Relaxed structures: FeSi2

In FeSi2, a fraction x of the Si atoms was replaced by Sn. Every composition used one cell of 6 atoms with 4 of these sites, and the atoms and the lattice relaxed.

FeSi2 (P4/mmm), relaxed in GAM (VASP):
{"group": "P4/mmm", "cell": {"a": 2.615, "c": 5.129}, "sites": [["Fe", "1a", 0, 0, 0], ["Si", "2h", 0.5, 0.5, 0.2764]]}

FeSi2 (P4/mmm), relaxed in optB88-vdW (SIESTA):
{"group": "P4/mmm", "cell": {"a": 2.726, "c": 5.174}, "sites": [["Fe", "1a", 0, 0, 0], ["Si", "2h", 0.5, 0.5, 0.2725]]}

Fe2SnSi3 (I4mm), spin-polarized, relaxed in PBEsol (our DFT code):
{"group": "I4mm", "cell": {"a": 3.923, "c": 10.717}, "sites": [["Fe", "4b", 0, 0.5, 0.491], ["Si", "2a", 0, 0, 0.3793], ["Si", "2a", 0, 0, 0.6275], ["Si", "2a", 0, 0, 0.8622], ["Sn", "2a", 0, 0, 0.149]]}

FeSnSi (I4/mmm), spin-polarized, relaxed in PBEsol (our DFT code):
{"group": "I4/mmm", "cell": {"a": 4.041, "c": 11.172}, "sites": [["Fe", "4c", 0, 0.5, 0], ["Si", "4e", 0, 0, 0.1134], ["Sn", "4e", 0, 0, 0.3492]]}

FeSnSi (I4/mmm), spin-polarized, relaxed in GAM (VASP):
{"group": "I4/mmm", "cell": {"a": 4.04, "c": 11.259}, "sites": [["Fe", "4c", 0, 0.5, 0], ["Si", "4e", 0, 0, 0.1117], ["Sn", "4e", 0, 0, 0.3466]]}

FeSnSi (I4/mmm), spin-polarized, relaxed in HSE06 (our DFT code) (doubtful):
{"group": "I4/mmm", "cell": {"a": 4.204, "c": 11.545}, "sites": [["Fe", "4c", 0, 0.5, 0], ["Si", "4e", 0, 0, 0.1162], ["Sn", "4e", 0, 0, 0.348]]}

Fe2Sn3Si (I4mm), spin-polarized, relaxed in PBEsol (our DFT code):
{"group": "I4mm", "cell": {"a": 4.204, "c": 11.644}, "sites": [["Fe", "4b", 0, 0.5, 0.49], ["Si", "2a", 0, 0, 0.8859], ["Sn", "2a", 0, 0, 0.1272], ["Sn", "2a", 0, 0, 0.3625], ["Sn", "2a", 0, 0, 0.6444]]}

FeSn2 (P4/mmm), spin-polarized, relaxed in r2SCAN (our DFT code):
{"group": "P4/mmm", "cell": {"a": 3.182, "c": 6.145}, "sites": [["Fe", "1a", 0, 0, 0], ["Sn", "2h", 0.5, 0.5, 0.2618]]}

FeSn2 (P4/mmm), spin-polarized, relaxed in PBEsol (our DFT code):
{"group": "P4/mmm", "cell": {"a": 3.109, "c": 5.954}, "sites": [["Fe", "1a", 0, 0, 0], ["Sn", "2h", 0.5, 0.5, 0.2586]]}

FeSn2 (P4/mmm), spin-polarized, relaxed in HSE06 (our DFT code):
{"group": "P4/mmm", "cell": {"a": 3.209, "c": 6.243}, "sites": [["Fe", "1a", 0, 0, 0], ["Sn", "2h", 0.5, 0.5, 0.2666]]}

FeSn2 (P4/mmm), spin-polarized, relaxed in optB88-vdW (SIESTA):
{"group": "P4/mmm", "cell": {"a": 3.212, "c": 6.186}, "sites": [["Fe", "1a", 0, 0, 0], ["Sn", "2h", 0.5, 0.5, 0.2596]]}
